Relaxed structures: HfZr2CoNi2Al3

Biaxial strain was applied to HfZr2CoNi2Al3 in the (001) plane. Positive strain is tensile. Indices refer to the conventional cell of the ordered crystal (Amm2). On the hexagonal axes of the simpler crystal in which Hf and Zr aren't told apart, (001) is of the type {11-20}. The atoms and the rest of the lattice relaxed, so that the only stress is the imposed one.

HfZr2CoNi2Al3 (Amm2), relaxed in SOGGA (VASP):
{"group": "Amm2", "cell": {"a": 3.479, "b": 11.682, "c": 6.779}, "sites": [["Al", "2b", 0.5, 0, 0.7511], ["Al", "4e", 0.5, 0.1242, 0.1246], ["Co", "2a", 0, 0, 0.0025], ["Hf", "2a", 0, 0, 0.4075], ["Ni", "4e", 0.5, 0.1651, 0.4991], ["Zr", "4d", 0, 0.2046, 0.7957]]}

HfZr2CoNi2Al3 (Amm2), relaxed in r2SCAN+SOC (our DFT code):
{"group": "Amm2", "cell": {"a": 3.509, "b": 11.755, "c": 6.819}, "sites": [["Al", "2b", 0.5, 0, 0.752], ["Al", "4e", 0.5, 0.1232, 0.1242], ["Co", "2a", 0, 0, 0.0024], ["Hf", "2a", 0, 0, 0.4077], ["Ni", "4e", 0.5, 0.1652, 0.4993], ["Zr", "4d", 0, 0.2048, 0.7954]]}

HfZr2CoNi2Al3 (Amm2), -2% biaxial strain in the (001) plane, relaxed in r2SCAN (our DFT code):
{"group": "Amm2", "cell": {"a": 3.441, "b": 11.52, "c": 6.961}, "sites": [["Al", "2b", 0.5, 0, 0.7487], ["Al", "4e", 0.5, 0.1234, 0.1248], ["Co", "2a", 0, 0, 0.9998], ["Hf", "2a", 0, 0, 0.406], ["Ni", "4e", 0.5, 0.1652, 0.4988], ["Zr", "4d", 0, 0.2048, 0.7992]]}

HfZr2CoNi2Al3 (Amm2), -2% biaxial strain in the (001) plane, relaxed in PBEsol (our DFT code):
{"group": "Amm2", "cell": {"a": 3.423, "b": 11.461, "c": 6.928}, "sites": [["Al", "2b", 0.5, 0, 0.7476], ["Al", "4e", 0.5, 0.1244, 0.1253], ["Co", "2a", 0, 0, 0.9995], ["Hf", "2a", 0, 0, 0.4056], ["Ni", "4e", 0.5, 0.1653, 0.4987], ["Zr", "4d", 0, 0.2044, 0.7996]]}

HfZr2CoNi2Al3 (Amm2), -2% biaxial strain in the (001) plane, relaxed in SOGGA (VASP):
{"group": "Amm2", "cell": {"a": 3.408, "b": 11.451, "c": 6.924}, "sites": [["Al", "2b", 0.5, 0, 0.7476], ["Al", "4e", 0.5, 0.1245, 0.1255], ["Co", "2a", 0, 0, 0.9996], ["Hf", "2a", 0, 0, 0.4059], ["Ni", "4e", 0.5, 0.1651, 0.4985], ["Zr", "4d", 0, 0.2044, 0.7994]]}

HfZr2CoNi2Al3 (Amm2), -2% biaxial strain in the (001) plane, relaxed in r2SCAN+SOC (our DFT code):
{"group": "Amm2", "cell": {"a": 3.439, "b": 11.52, "c": 6.961}, "sites": [["Al", "2b", 0.5, 0, 0.7486], ["Al", "4e", 0.5, 0.1235, 0.1248], ["Co", "2a", 0, 0, 0], ["Hf", "2a", 0, 0, 0.4058], ["Ni", "4e", 0.5, 0.1651, 0.4988], ["Zr", "4d", 0, 0.2047, 0.7992]]}

HfZr2CoNi2Al3 (Amm2), -2% biaxial strain in the (001) plane, relaxed in HSE06 (our DFT code):
{"group": "Amm2", "cell": {"a": 3.385, "b": 11.585, "c": 7.007}, "sites": [["Al", "2b", 0.5, 0, 0.7482], ["Al", "4e", 0.5, 0.1237, 0.1241], ["Co", "2a", 0, 0, 0.9995], ["Hf", "2a", 0, 0, 0.4046], ["Ni", "4e", 0.5, 0.1657, 0.4989], ["Zr", "4d", 0, 0.2044, 0.8008]]}

HfZr2CoNi2Al3 (Amm2), -1% biaxial strain in the (001) plane, relaxed in r2SCAN (our DFT code):
{"group": "Amm2", "cell": {"a": 3.476, "b": 11.638, "c": 6.887}, "sites": [["Al", "2b", 0.5, 0, 0.7506], ["Al", "4e", 0.5, 0.1232, 0.1244], ["Co", "2a", 0, 0, 0.0011], ["Hf", "2a", 0, 0, 0.407], ["Ni", "4e", 0.5, 0.1652, 0.499], ["Zr", "4d", 0, 0.2049, 0.7972]]}

HfZr2CoNi2Al3 (Amm2), -1% biaxial strain in the (001) plane, relaxed in PBEsol (our DFT code):
{"group": "Amm2", "cell": {"a": 3.457, "b": 11.578, "c": 6.856}, "sites": [["Al", "2b", 0.5, 0, 0.7494], ["Al", "4e", 0.5, 0.1243, 0.1249], ["Co", "2a", 0, 0, 0.001], ["Hf", "2a", 0, 0, 0.4064], ["Ni", "4e", 0.5, 0.1653, 0.4989], ["Zr", "4d", 0, 0.2045, 0.7978]]}

HfZr2CoNi2Al3 (Amm2), -1% biaxial strain in the (001) plane, relaxed in SOGGA (VASP):
{"group": "Amm2", "cell": {"a": 3.443, "b": 11.568, "c": 6.852}, "sites": [["Al", "2b", 0.5, 0, 0.7494], ["Al", "4e", 0.5, 0.1244, 0.125], ["Co", "2a", 0, 0, 0.0012], ["Hf", "2a", 0, 0, 0.4066], ["Ni", "4e", 0.5, 0.1651, 0.4986], ["Zr", "4d", 0, 0.2045, 0.7977]]}

HfZr2CoNi2Al3 (Amm2), -1% biaxial strain in the (001) plane, relaxed in r2SCAN+SOC (our DFT code):
{"group": "Amm2", "cell": {"a": 3.474, "b": 11.638, "c": 6.888}, "sites": [["Al", "2b", 0.5, 0, 0.7505], ["Al", "4e", 0.5, 0.1233, 0.1245], ["Co", "2a", 0, 0, 0.0014], ["Hf", "2a", 0, 0, 0.4069], ["Ni", "4e", 0.5, 0.1651, 0.499], ["Zr", "4d", 0, 0.2048, 0.7972]]}

HfZr2CoNi2Al3 (Amm2), -1% biaxial strain in the (001) plane, relaxed in HSE06 (our DFT code):
{"group": "Amm2", "cell": {"a": 3.42, "b": 11.703, "c": 6.945}, "sites": [["Al", "2b", 0.5, 0, 0.7499], ["Al", "4e", 0.5, 0.1237, 0.1242], ["Co", "2a", 0, 0, 0.0011], ["Hf", "2a", 0, 0, 0.4049], ["Ni", "4e", 0.5, 0.1656, 0.4985], ["Zr", "4d", 0, 0.2043, 0.7994]]}

HfZr2CoNi2Al3 (Amm2), +1% biaxial strain in the (001) plane, relaxed in r2SCAN (our DFT code):
{"group": "Amm2", "cell": {"a": 3.547, "b": 11.873, "c": 6.753}, "sites": [["Al", "2b", 0.5, 0, 0.7532], ["Al", "4e", 0.5, 0.1231, 0.124], ["Co", "2a", 0, 0, 0.0027], ["Hf", "2a", 0, 0, 0.4084], ["Ni", "4e", 0.5, 0.1653, 0.4997], ["Zr", "4d", 0, 0.2047, 0.7941]]}

HfZr2CoNi2Al3 (Amm2), +1% biaxial strain in the (001) plane, relaxed in PBEsol (our DFT code):
{"group": "Amm2", "cell": {"a": 3.527, "b": 11.812, "c": 6.717}, "sites": [["Al", "2b", 0.5, 0, 0.7522], ["Al", "4e", 0.5, 0.1241, 0.1244], ["Co", "2a", 0, 0, 0.0029], ["Hf", "2a", 0, 0, 0.4078], ["Ni", "4e", 0.5, 0.1654, 0.4997], ["Zr", "4d", 0, 0.2043, 0.7944]]}

HfZr2CoNi2Al3 (Amm2), +1% biaxial strain in the (001) plane, relaxed in SOGGA (VASP):
{"group": "Amm2", "cell": {"a": 3.513, "b": 11.802, "c": 6.715}, "sites": [["Al", "2b", 0.5, 0, 0.7522], ["Al", "4e", 0.5, 0.1242, 0.1244], ["Co", "2a", 0, 0, 0.0033], ["Hf", "2a", 0, 0, 0.408], ["Ni", "4e", 0.5, 0.1651, 0.4995], ["Zr", "4d", 0, 0.2044, 0.7943]]}

HfZr2CoNi2Al3 (Amm2), +1% biaxial strain in the (001) plane, relaxed in r2SCAN+SOC (our DFT code):
{"group": "Amm2", "cell": {"a": 3.544, "b": 11.873, "c": 6.754}, "sites": [["Al", "2b", 0.5, 0, 0.7531], ["Al", "4e", 0.5, 0.1231, 0.1241], ["Co", "2a", 0, 0, 0.003], ["Hf", "2a", 0, 0, 0.4082], ["Ni", "4e", 0.5, 0.1652, 0.4997], ["Zr", "4d", 0, 0.2046, 0.7941]]}

HfZr2CoNi2Al3 (Amm2), +1% biaxial strain in the (001) plane, relaxed in HSE06 (our DFT code):
{"group": "Amm2", "cell": {"a": 3.489, "b": 11.939, "c": 6.792}, "sites": [["Al", "2b", 0.5, 0, 0.7538], ["Al", "4e", 0.5, 0.1236, 0.1237], ["Co", "2a", 0, 0, 0.0028], ["Hf", "2a", 0, 0, 0.4071], ["Ni", "4e", 0.5, 0.1656, 0.5003], ["Zr", "4d", 0, 0.2039, 0.7942]]}

HfZr2CoNi2Al3 (Amm2), +2% biaxial strain in the (001) plane, relaxed in r2SCAN (our DFT code):
{"group": "Amm2", "cell": {"a": 3.582, "b": 11.99, "c": 6.691}, "sites": [["Al", "2b", 0.5, 0, 0.7541], ["Al", "4e", 0.5, 0.123, 0.1239], ["Co", "2a", 0, 0, 0.0033], ["Hf", "2a", 0, 0, 0.4088], ["Ni", "4e", 0.5, 0.1653, 0.5001], ["Zr", "4d", 0, 0.2045, 0.7929]]}

HfZr2CoNi2Al3 (Amm2), +2% biaxial strain in the (001) plane, relaxed in PBEsol (our DFT code):
{"group": "Amm2", "cell": {"a": 3.562, "b": 11.929, "c": 6.654}, "sites": [["Al", "2b", 0.5, 0, 0.7532], ["Al", "4e", 0.5, 0.1241, 0.1242], ["Co", "2a", 0, 0, 0.0035], ["Hf", "2a", 0, 0, 0.4081], ["Ni", "4e", 0.5, 0.1654, 0.5002], ["Zr", "4d", 0, 0.2041, 0.7932]]}

HfZr2CoNi2Al3 (Amm2), +2% biaxial strain in the (001) plane, relaxed in SOGGA (VASP):
{"group": "Amm2", "cell": {"a": 3.547, "b": 11.918, "c": 6.652}, "sites": [["Al", "2b", 0.5, 0, 0.7532], ["Al", "4e", 0.5, 0.1241, 0.1241], ["Co", "2a", 0, 0, 0.004], ["Hf", "2a", 0, 0, 0.4083], ["Ni", "4e", 0.5, 0.1652, 0.5], ["Zr", "4d", 0, 0.2042, 0.7931]]}

HfZr2CoNi2Al3 (Amm2), +2% biaxial strain in the (001) plane, relaxed in r2SCAN+SOC (our DFT code):
{"group": "Amm2", "cell": {"a": 3.579, "b": 11.99, "c": 6.693}, "sites": [["Al", "2b", 0.5, 0, 0.754], ["Al", "4e", 0.5, 0.1231, 0.124], ["Co", "2a", 0, 0, 0.0035], ["Hf", "2a", 0, 0, 0.4086], ["Ni", "4e", 0.5, 0.1652, 0.5], ["Zr", "4d", 0, 0.2044, 0.7929]]}

HfZr2CoNi2Al3 (Amm2), +2% biaxial strain in the (001) plane, relaxed in HSE06 (our DFT code):
{"group": "Amm2", "cell": {"a": 3.524, "b": 12.058, "c": 6.727}, "sites": [["Al", "2b", 0.5, 0, 0.7549], ["Al", "4e", 0.5, 0.1237, 0.1237], ["Co", "2a", 0, 0, 0.0032], ["Hf", "2a", 0, 0, 0.4075], ["Ni", "4e", 0.5, 0.1655, 0.501], ["Zr", "4d", 0, 0.2035, 0.7925]]}

HfZr2CoNi2Al3 (Amm2), +2% biaxial strain in the (001) plane, other dimensions held, relaxed in r2SCAN (our DFT code):
{"group": "Amm2", "cell": {"a": 3.582, "b": 11.99, "c": 6.817}, "sites": [["Al", "2b", 0.5, 0, 0.7533], ["Al", "4e", 0.5, 0.1231, 0.124], ["Co", "2a", 0, 0, 0.0032], ["Hf", "2a", 0, 0, 0.4079], ["Ni", "4e", 0.5, 0.1652, 0.4997], ["Zr", "4d", 0, 0.2045, 0.7941]]}

HfZr2CoNi2Al3 (Amm2), +2% biaxial strain in the (001) plane, other dimensions held, relaxed in PBEsol (our DFT code):
{"group": "Amm2", "cell": {"a": 3.562, "b": 11.929, "c": 6.784}, "sites": [["Al", "2b", 0.5, 0, 0.7523], ["Al", "4e", 0.5, 0.1241, 0.1244], ["Co", "2a", 0, 0, 0.0033], ["Hf", "2a", 0, 0, 0.4073], ["Ni", "4e", 0.5, 0.1653, 0.4997], ["Zr", "4d", 0, 0.2041, 0.7945]]}

HfZr2CoNi2Al3 (Amm2), +2% biaxial strain in the (001) plane, other dimensions held, relaxed in SOGGA (VASP):
{"group": "Amm2", "cell": {"a": 3.547, "b": 11.918, "c": 6.78}, "sites": [["Al", "2b", 0.5, 0, 0.7524], ["Al", "4e", 0.5, 0.1242, 0.1244], ["Co", "2a", 0, 0, 0.0037], ["Hf", "2a", 0, 0, 0.4076], ["Ni", "4e", 0.5, 0.165, 0.4995], ["Zr", "4d", 0, 0.2043, 0.7943]]}

HfZr2CoNi2Al3 (Amm2), +2% biaxial strain in the (001) plane, other dimensions held, relaxed in r2SCAN+SOC (our DFT code):
{"group": "Amm2", "cell": {"a": 3.579, "b": 11.99, "c": 6.818}, "sites": [["Al", "2b", 0.5, 0, 0.7532], ["Al", "4e", 0.5, 0.1231, 0.1241], ["Co", "2a", 0, 0, 0.0034], ["Hf", "2a", 0, 0, 0.4077], ["Ni", "4e", 0.5, 0.1651, 0.4996], ["Zr", "4d", 0, 0.2044, 0.7941]]}

HfZr2CoNi2Al3 (Amm2), +2% biaxial strain in the (001) plane, other dimensions held, relaxed in HSE06 (our DFT code):
{"group": "Amm2", "cell": {"a": 3.524, "b": 12.058, "c": 6.862}, "sites": [["Al", "2b", 0.5, 0, 0.7539], ["Al", "4e", 0.5, 0.1236, 0.1236], ["Co", "2a", 0, 0, 0.0032], ["Hf", "2a", 0, 0, 0.4065], ["Ni", "4e", 0.5, 0.1655, 0.5003], ["Zr", "4d", 0, 0.2037, 0.7942]]}
